Relaxed structures: AgCuS2

Biaxial strain was applied to AgCuS2 in the (001) plane. Positive strain is tensile. Indices refer to the conventional cell of the ordered crystal (P21/c). The atoms and the rest of the lattice relaxed, so that the only stress is the imposed one.

AgCuS2 (P21/c), relaxed in PBE (GPAW):
{"group": "P2_1/c", "cell": {"a": 5.574, "b": 4.769, "c": 6.108, "beta": 101.82}, "sites": [["Ag", "2a", 0, 0, 0], ["Cu", "2d", 0.5, 0, 0.5], ["S", "4e", 0.2781, 0.6894, 0.255]]}

AgCuS2 (P21/c), -2.4% biaxial strain in the (001) plane, relaxed in PBE (GPAW):
{"group": "P2_1/c", "cell": {"a": 5.444, "b": 4.65, "c": 6.247, "beta": 100.71}, "sites": [["Ag", "2a", 0, 0, 0], ["Cu", "2d", 0.5, 0, 0.5], ["S", "4e", 0.2771, 0.691, 0.255]]}

AgCuS2 (P21/c), -1.2% biaxial strain in the (001) plane, relaxed in PBE (GPAW):
{"group": "P2_1/c", "cell": {"a": 5.51, "b": 4.708, "c": 6.177, "beta": 101.24}, "sites": [["Ag", "2a", 0, 0, 0], ["Cu", "2d", 0.5, 0, 0.5], ["S", "4e", 0.2776, 0.6901, 0.255]]}

AgCuS2 (P21/c), +1.2% biaxial strain in the (001) plane, relaxed in PBE (GPAW):
{"group": "P2_1/c", "cell": {"a": 5.644, "b": 4.822, "c": 6.042, "beta": 102.44}, "sites": [["Ag", "2a", 0, 0, 0], ["Cu", "2d", 0.5, 0, 0.5], ["S", "4e", 0.2787, 0.6885, 0.255]]}

AgCuS2 (P21/c), +2.4% biaxial strain in the (001) plane, relaxed in PBE (GPAW):
{"group": "P2_1/c", "cell": {"a": 5.711, "b": 4.879, "c": 5.979, "beta": 103.07}, "sites": [["Ag", "2a", 0, 0, 0], ["Cu", "2d", 0.5, 0, 0.5], ["S", "4e", 0.2793, 0.6881, 0.2549]]}

AgCuS2 (P21/c), +2.4% biaxial strain in the (001) plane, other dimensions held, relaxed in PBE (GPAW):
{"group": "P2_1/c", "cell": {"a": 5.711, "b": 4.879, "c": 6.114, "beta": 102.14}, "sites": [["Ag", "2a", 0, 0, 0], ["Cu", "2d", 0.5, 0, 0.5], ["S", "4e", 0.2787, 0.6957, 0.2544]]}
